Orthorhombic GaB3N2Sb2 from first principles

GaB3N2Sb2 was built from AlB3N2As2 (Pmm2; itself made from BN by substitution) by replacing Al by Ga, then replacing As by Sb.

rVV10: plane-wave DFT (VASP), gave the structure

Computing times, on virtual CPUs of a shared Intel Xeon (Granite Rapids) server
Method | k-points | One run
rVV10 (VASP) | 11×5×7 | not given
r2SCAN (our DFT code) | 11×5×7 | 81 s on 1 CPU
One run is the wall time to compute the 8-atom cell from scratch, at fixed geometry with those k-points, plus any analysis of its bands, orbitals and charges, which differs between methods.

A machine-learned potential finds that this structure, once disturbed, distorts and gains at least 277 meV per atom. The density of states is a broadened average over interpolated bands, and can be 20% or more from the value at the Fermi level itself. The geometry comes from the rVV10 functional, which tends to make lattice constants too large, by up to about 3%.

Property | rVV10
Formation energy (eV/atom) | 0.500
Volume per atom (Å³) | 15.98
Density of states at E_F (states/eV per atom) | 0.12

It has no band gap in rVV10.

In rVV10 it is unstable against its elements.

The crystal is orthorhombic (Pmm2). Its primitive cell in JSON:
{"lattice_angstrom": [[3.4473, 0.0, 0.0], [0.0, 6.2538, 0.0], [0.0, 0.0, 5.9295]], "species": ["B", "B", "B", "N", "N", "Ga", "Sb", "Sb"], "fractional": [[0.5, 0.5, 0.0058], [0.5, 0.0, 0.5167], [0.0, 0.5, 0.6475], [0.5, 0.0, 0.2851], [0.5, 0.5, 0.7671], [0.0, 0.0, 0.1445], [0.0, 0.5, 0.2421], [0.0, 0.0, 0.7246]]}